Relaxed structures: CuInS2

In CuInS2, every In atom was replaced by Sc or Bi. Each began in the structure of CuInS2, and the atoms and the lattice relaxed within its symmetry.

CuInS2 (I-42d), relaxed in HSE12s (VASP):
{"group": "I-42d", "cell": {"a": 5.557, "c": 11.196}, "sites": [["Cu", "4a", 0, 0, 0], ["In", "4b", 0, 0, 0.5], ["S", "8d", 0.2325, 0.75, 0.125]]}

CuScS2 (I-42d), relaxed in HSE12s (VASP):
{"group": "I-42d", "cell": {"a": 5.47, "c": 11.466}, "sites": [["Cu", "4a", 0, 0, 0], ["S", "8d", 0.2373, 0.75, 0.125], ["Sc", "4b", 0, 0, 0.5]]}

CuBiS2 (I-42d), unstable to distortion according to a learned potential, relaxed in HSE06 (our DFT code):
{"group": "I-42d", "cell": {"a": 5.793, "c": 11.784}, "sites": [["Bi", "4b", 0, 0, 0.5], ["Cu", "4a", 0, 0, 0], ["S", "8d", 0.1974, 0.75, 0.125]]}

CuBiS2 (I-42d), unstable to distortion according to a learned potential, relaxed in r2SCAN (our DFT code):
{"group": "I-42d", "cell": {"a": 5.855, "c": 11.294}, "sites": [["Bi", "4b", 0, 0, 0.5], ["Cu", "4a", 0, 0, 0], ["S", "8d", 0.1881, 0.75, 0.125]]}

CuBiS2 (I-42d), unstable to distortion according to a learned potential, relaxed in HSE12s (VASP):
{"group": "I-42d", "cell": {"a": 5.767, "c": 11.923}, "sites": [["Bi", "4b", 0, 0, 0.5], ["Cu", "4a", 0, 0, 0], ["S", "8d", 0.2006, 0.75, 0.125]]}

CuScS2 (I-42d), held on the lattice of CuInS2, relaxed in HSE06 (our DFT code):
{"group": "I-42d", "cell": {"a": 5.551, "c": 11.187}, "sites": [["Cu", "4a", 0, 0, 0], ["S", "8d", 0.2366, 0.75, 0.125], ["Sc", "4b", 0, 0, 0.5]]}

CuScS2 (I-42d), held on the lattice of CuInS2, relaxed in PBEsol (our DFT code):
{"group": "I-42d", "cell": {"a": 5.483, "c": 11.046}, "sites": [["Cu", "4a", 0, 0, 0], ["S", "8d", 0.2274, 0.75, 0.125], ["Sc", "4b", 0, 0, 0.5]]}

CuScS2 (I-42d), held on the lattice of CuInS2, relaxed in r2SCAN (our DFT code):
{"group": "I-42d", "cell": {"a": 5.522, "c": 11.132}, "sites": [["Cu", "4a", 0, 0, 0], ["S", "8d", 0.2302, 0.75, 0.125], ["Sc", "4b", 0, 0, 0.5]]}

CuScS2 (I-42d), held on the lattice of CuInS2, relaxed in HSE12s (VASP):
{"group": "I-42d", "cell": {"a": 5.551, "c": 11.187}, "sites": [["Cu", "4a", 0, 0, 0], ["S", "8d", 0.2381, 0.75, 0.125], ["Sc", "4b", 0, 0, 0.5]]}
